Relaxed structures: TiC

In TiC, one Ti atom in 16 was replaced by Sc or Mo. All runs used one cell of 32 atoms, in which the atoms and the lattice relaxed.

Sc substituting for Ti in TiC (Fm-3m), 1 in 16, relaxed in r2SCAN (VASP):
{"group": "Im-3m", "cell": {"a": 8.705}, "sites": [["C", "8c", 0.25, 0.25, 0.25], ["C", "12d", 0, 0.25, 0.5], ["C", "12e", 0, 0, 0.2563], ["Sc", "2a", 0, 0, 0], ["Ti", "6b", 0, 0, 0.5], ["Ti", "24h", 0, 0.2505, 0.2505]]}

Sc substituting for Ti in TiC (Fm-3m), 1 in 16, relaxed in PBEsol (Quantum ESPRESSO):
{"group": "Im-3m", "cell": {"a": 8.623}, "sites": [["C", "8c", 0.25, 0.25, 0.25], ["C", "12d", 0, 0.25, 0.5], ["C", "12e", 0, 0, 0.2559], ["Sc", "2a", 0, 0, 0], ["Ti", "6b", 0, 0, 0.5], ["Ti", "24h", 0, 0.2506, 0.2506]]}

Mo substituting for Ti in TiC (Fm-3m), 1 in 16, relaxed in r2SCAN (VASP):
{"group": "Im-3m", "cell": {"a": 8.664}, "sites": [["C", "8c", 0.25, 0.25, 0.25], ["C", "12d", 0, 0.25, 0.5], ["C", "12e", 0, 0, 0.2495], ["Mo", "2a", 0, 0, 0], ["Ti", "6b", 0, 0, 0.5], ["Ti", "24h", 0, 0.2505, 0.2505]]}

Mo substituting for Ti in TiC (Fm-3m), 1 in 16, relaxed in PBEsol (Quantum ESPRESSO):
{"group": "Im-3m", "cell": {"a": 8.585}, "sites": [["C", "8c", 0.25, 0.25, 0.25], ["C", "12d", 0, 0.25, 0.5], ["C", "12e", 0, 0, 0.2498], ["Mo", "2a", 0, 0, 0], ["Ti", "6b", 0, 0, 0.5], ["Ti", "24h", 0, 0.2504, 0.2504]]}
